Crystal record: CaPtAuIn (R3m)

This crystal was derived from SrPtAuIn (R3m) by replacing Sr by Ca.

Method
Structure relaxed by r2SCAN in our DFT code. Relaxed separately: PBEsol (our DFT code).

Computing times, on virtual CPUs of a shared AMD EPYC server
Method | k-points | One run
r2SCAN (our DFT code) | 11×11×11 | 78 s on 1 CPU
PBEsol (our DFT code) | 11×11×11 | 63 s on 1 CPU
r2SCAN+SOC (our DFT code) | 11×11×11 | 86 s on 2 CPUs
HSE06 (our DFT code) | 9×9×9 | 50 s on 6 CPUs
One run is the wall time to compute the 4-atom cell from scratch, at fixed geometry with those k-points, plus any analysis of its bands, orbitals and charges, which differs between methods.

The plasma energy is the unscreened one, from the bands' slopes on the Fermi surface, which was sampled on a fine grid of its own, and not on the k-mesh. It is not the plasmon's energy, which is shifted by transitions between bands. Among metals that have been measured, Drude fits to optical data mostly come within 10% of such values for simple and noble metals. They are up to about 40% lower for transition metals and their compounds, and lower still for strongly correlated ones. The mean over directions is a root mean square, and can be far from the value in any one direction: here the values in the basal plane and along c differ by a factor of up to 1.7. Spin-orbit coupling can matter with Au and Pt: in tests on metals with 5d elements, it lowered the plasma energy by 5% typically and 17% at most. The product ρλ of resistivity and mean free path follows from the Fermi surface alone, which was sampled on a fine grid of its own, and not on the k-mesh. It assumes one mean free path λ for all electrons, and gives neither ρ nor λ by itself. The smaller it is, the less resistivity a thin film's or wire's surfaces add. As a guide to real films it is rough: among metals that have been measured, fits to resistivity against thickness match it for some, and are larger for most, at times tenfold. The mean over directions is a harmonic one, and can be far from the value in any one direction: here the values in the basal plane and along c differ by a factor of up to 2.3. Spin-orbit coupling can matter with Au and Pt: in tests on W and Pt, it raised ρλ by 10 to 25%.

Structure
data_CaPtAuIn
_symmetry_space_group_name_H-M 'R3m'
_symmetry_Int_Tables_number 160
_cell_length_a 4.669
_cell_length_b 4.669
_cell_length_c 14.02
_cell_angle_alpha 90
_cell_angle_beta 90
_cell_angle_gamma 120
loop_
_atom_site_label
_atom_site_fract_x
_atom_site_fract_y
_atom_site_fract_z
Ca1 0 0 0.0001
In1 0 0 0.5204
Pt1 0 0 0.2059
Au1 0 0 0.7845

Properties
Formation energy (eV/atom): r2SCAN gives −0.707, PBEsol gives −0.608
Volume per atom (Å³): r2SCAN gives 22.06, PBEsol gives 21.29
Drude plasma energy (mean over directions), in eV: r2SCAN gives 6.16, PBEsol gives 6.22
Resistivity times mean free path, ρλ (mean over directions), in 10⁻¹⁶ Ω m²: r2SCAN gives 12.1, PBEsol gives 11.5

It has no band gap in r2SCAN. It has none in HSE06 either. r2SCAN-L in the program VASP has no result, as it failed a test of convergence.

Stability
At 0 K, PBEsol finds no imaginary vibration at the zone centre.